Relaxed structures: BaGaSnH

Films of BaGaSnH with (11-20) faces were cut to different thicknesses. Each has the bulk's composition, and bare surfaces. The in-plane lattice was held at the bulk's, and all atoms relaxed.

The (11-20) surface of BaGaSnH (P3m1), 4.5 Å film, relaxed in r2SCAN:
8
Lattice="5.3864 0 0 0 7.8991 0 0 0 15.2622" pbc="T T F"
H 1.353 6.044 5.452
Sn 2.479 1.49 6.358
Ba 5.032 4.134 6.407
Ga 2.147 6.763 6.699
Ga 2.147 2.813 8.564
Ba 5.032 0.185 8.855
Sn 2.479 5.44 8.904
H 1.353 2.095 9.81

The (11-20) surface of BaGaSnH (P3m1), 4.5 Å film, relaxed in PBEsol:
8
Lattice="5.2064 0 0 0 7.8489 0 0 0 15.2622" pbc="T T F"
H 1.344 5.969 5.431
Sn 2.382 1.49 6.34
Ba 4.84 4.134 6.421
Ga 2.078 6.722 6.703
Ga 2.078 2.798 8.56
Ba 4.84 0.209 8.841
Sn 2.382 5.414 8.922
H 1.344 2.045 9.831

The (11-20) surface of BaGaSnH (P3m1), 6.8 Å film, relaxed in r2SCAN:
12
Lattice="5.3864 0 0 0 7.8991 0 0 0 17.5243" pbc="T T F"
H 1.676 5.903 5.448
Sn 2.433 1.534 6.225
Ba 5.224 3.935 6.466
Ga 2.188 6.889 6.639
Ba 4.9 0.242 8.762
Ga 2.189 2.547 8.762
H 0.345 2.768 8.762
Sn 2.559 5.317 8.762
Ga 2.188 6.889 10.886
Ba 5.224 3.935 11.059
Sn 2.433 1.534 11.3
H 1.676 5.903 12.077

The (11-20) surface of BaGaSnH (P3m1), 6.8 Å film, relaxed in PBEsol:
12
Lattice="5.2064 0 0 0 7.8489 0 0 0 17.5243" pbc="T T F"
H 1.615 5.834 5.453
Sn 2.36 1.532 6.225
Ba 5.034 3.944 6.513
Ga 2.117 6.841 6.643
Ba 4.745 0.237 8.762
Ga 2.155 2.524 8.762
H 0.298 2.753 8.762
Sn 2.479 5.28 8.762
Ga 2.117 6.841 10.882
Ba 5.034 3.944 11.011
Sn 2.36 1.532 11.299
H 1.615 5.834 12.072

The (11-20) surface of BaGaSnH (P3m1), 9.0 Å film, relaxed in r2SCAN:
16
Lattice="5.3864 0 0 0 7.8991 0 0 0 19.7865" pbc="T T F"
H 2.891 5.866 5.381
Sn 2.345 1.49 6.229
Ba 4.877 3.924 6.428
Ga 2.38 6.836 6.578
Ga 1.932 2.632 8.67
H 0.161 2.75 8.73
Sn 2.395 5.339 8.742
Ba 5.042 0.126 8.767
Sn 2.395 1.39 11.044
Ba 5.042 4.075 11.019
Ga 1.932 6.581 11.117
H 0.161 6.699 11.057
Ga 2.38 2.887 13.209
Ba 4.877 7.874 13.358
Sn 2.345 5.44 13.557
H 2.891 1.917 14.405

The (11-20) surface of BaGaSnH (P3m1), 9.0 Å film, relaxed in PBEsol:
16
Lattice="5.2064 0 0 0 7.8489 0 0 0 19.7865" pbc="T T F"
H 2.744 5.773 5.394
Sn 2.286 1.488 6.221
Ba 4.732 3.938 6.475
Ga 2.29 6.791 6.588
Ga 1.916 2.612 8.663
H 0.124 2.732 8.73
Ba 4.873 0.133 8.792
Sn 2.321 5.312 8.752
Sn 2.321 1.388 11.035
Ba 4.873 4.057 10.995
Ga 1.916 6.536 11.124
H 0.124 6.657 11.056
Ga 2.29 2.867 13.199
Ba 4.732 0.013 13.311
Sn 2.286 5.413 13.565
H 2.744 1.848 14.393

The (11-20) surface of BaGaSnH (P3m1), 11.3 Å film, relaxed in r2SCAN:
20
Lattice="5.3864 0 0 0 7.8991 0 0 0 22.0487" pbc="T T F"
H 2.901 5.825 5.384
Sn 2.424 1.473 6.208
Ba 4.96 3.915 6.411
Ga 2.447 6.821 6.583
Ba 5.112 0.118 8.743
Ga 2 2.608 8.653
H 0.238 2.738 8.704
Sn 2.49 5.308 8.734
Sn 2.596 1.415 11.024
Ba 5.095 4.002 11.024
H 0.244 6.662 11.024
Ga 1.979 6.666 11.024
Ba 5.112 0.118 13.306
H 0.238 2.738 13.344
Sn 2.49 5.308 13.314
Ga 2 2.608 13.396
Ga 2.447 6.821 15.466
Ba 4.96 3.915 15.638
Sn 2.424 1.473 15.841
H 2.901 5.825 16.665

The (11-20) surface of BaGaSnH (P3m1), 11.3 Å film, relaxed in PBEsol:
20
Lattice="5.2064 0 0 0 7.8489 0 0 0 22.0487" pbc="T T F"
H 2.759 5.732 5.408
Sn 2.366 1.469 6.211
Ba 4.814 3.933 6.466
Ga 2.351 6.77 6.602
Ga 1.975 2.587 8.654
H 0.195 2.722 8.715
Ba 4.941 0.124 8.767
Sn 2.42 5.276 8.753
Sn 2.525 1.414 11.024
Ba 4.941 3.978 11.024
H 0.18 6.626 11.024
Ga 1.931 6.629 11.024
Ba 4.941 0.124 13.282
H 0.195 2.722 13.334
Sn 2.42 5.276 13.296
Ga 1.975 2.587 13.395
Ga 2.351 6.77 15.447
Ba 4.814 3.933 15.583
Sn 2.366 1.469 15.838
H 2.759 5.732 16.641
